Monoclinic Ti2WPdSi4 from first principles

Ti2WPdSi4 was built from Ti2WNiSi4 (Pm; itself made from TiSi by substitution) by replacing Ni by Pd.

How was it computed?
VASP relaxed the cell in PBEsol, with PBE PAW potentials (Si, Ti_sv, Pd, W_sv), a 450 eV cutoff, Gaussian smearing of 0.1 eV. That geometry also served for r2SCAN (VASP). A copy was also relaxed with the machine-learned potential MACE-MPA-0.

Computing times, on virtual CPUs of a shared server
Method | k-points | One run
PBEsol (VASP) | 8×10×6 | 3.1 min on 2 CPUs
r2SCAN (VASP) | 8×10×6 | 6.2 min on 6 CPUs
MACE-MPA-0 | n/a | under 1 s on 1 CPU
One run is the wall time to compute the 8-atom cell from scratch, at fixed geometry with those k-points, plus any analysis of its bands, orbitals and charges, which differs between methods.

The density of states is a broadened average over interpolated bands, and can be 20% or more from the value at the Fermi level itself.

Where are the atoms?
The crystal is monoclinic (Pm). Its primitive cell in POSCAR format:
Ti2WPdSi4
1.0
4.8176 0 0.3213
0 3.6173 0
-0.5459 0 6.5638
Si Ti Pd W
4 2 1 1
Direct
0.8549 0.5 0.5463
0.1547 0 0.4651
0.3447 0 0.949
0.6435 0.5 0.0459
0.6344 0 0.3118
0.8611 0 0.8262
0.3838 0.5 0.6609
0.1229 0.5 0.1948

What does the calculation predict?
Property | PBEsol | MACE-MPA-0 | r2SCAN
Formation energy (eV/atom) | −0.454 | −0.424 | n/a
Volume per atom (Å³) | 14.38 | 14.54 | n/a
Bulk modulus (GPa) | n/a | 141 | n/a
Density of states at E_F (states/eV per atom) | 0.65 | n/a | 0.58

It has no band gap in PBEsol, and the states at the Fermi level are mainly Ti d and W d.

What is known of its stability?
At 0 K, MACE-MPA-0 finds no imaginary vibration in a supercell of 32 atoms.